Computed properties of Ca4SnGeSe6 (C2/m)

Ca4SnGeSe6 was derived from Ca2SnTe3 (Immm) by replacing 50% of the Sn by Ge in an ordered pattern, then replacing Te by Se.

Method
Structure relaxed by HSE06 in our DFT code. Also run on that structure: SCAN+rVV10 (VASP). Relaxed separately: r2SCAN (our DFT code) and the machine-learned potential SevenNet-l3i5.

Computing times, on virtual CPUs of a shared AMD EPYC server
Method | k-points | One run
HSE06 (our DFT code) | 4×4×4 | 84 s on 4 CPUs
r2SCAN (our DFT code) | 4×4×4 | 1.8 min on 1 CPU
SCAN+rVV10 (VASP) | 4×4×4 | not given
revTPSS (VASP) | 4×4×4 | not given
DD-r2SCANH (our DFT code) | 2×2×2 | 1.7 min on 1 CPU
SevenNet-l3i5 | n/a | under 1 s on 1 CPU
One run is the wall time to compute the 12-atom cell from scratch, at fixed geometry with those k-points, plus any analysis of its bands, orbitals and charges, which differs between methods. One run of DD-r2SCANH (our DFT code) leaves out the run for its permittivity.

SCAN+rVV10 is the meta-GGA SCAN with nonlocal correlation for dispersion forces. SCAN+rVV10 typically makes a semiconductor's gap 0.8 eV too narrow.

Structure
data_Ca4SnGeSe6
_symmetry_space_group_name_H-M 'C2/m'
_symmetry_Int_Tables_number 12
_cell_length_a 7.238
_cell_length_b 12.601
_cell_length_c 7.234
_cell_angle_alpha 90
_cell_angle_beta 109.24
_cell_angle_gamma 90
loop_
_atom_site_label
_atom_site_fract_x
_atom_site_fract_y
_atom_site_fract_z
Ca1 0 0.1667 0.5
Ca2 0 0.3353 0
Ge1 0 0 0
Sn1 0 0.5 0.5
Se1 0.2424 0 0.7556
Se2 0.2425 0.1655 0.2439

Ca has 6 Se at 2.94 to 3.02 Å; Sn has 6 Se at 3.00 to 3.03 Å; Ge has 6 Se at 2.87 to 2.92 Å.

Stability
At 0 K, PBEsol in our DFT code finds it unstable, with imaginary vibration at the zone centre (down to 43i cm⁻¹).

Properties
Band gap (eV): HSE06 gives 1.76, r2SCAN gives 1.48, SCAN+rVV10 gives 1.41
Formation energy (eV/atom): HSE06 gives −1.535, r2SCAN gives −1.608, SevenNet-l3i5 gives −1.407
Volume per atom (Å³): HSE06 gives 25.96, r2SCAN gives 25.93, SevenNet-l3i5 gives 26.49
Bulk modulus (GPa): SevenNet-l3i5 gives 45
Harmonic-mean hole mass (m_e): HSE06 gives 0.34, SCAN+rVV10 gives 0.34
Highest TO phonon at Γ (cm⁻¹): SevenNet-l3i5 gives 202

In HSE06 the gap is indirect.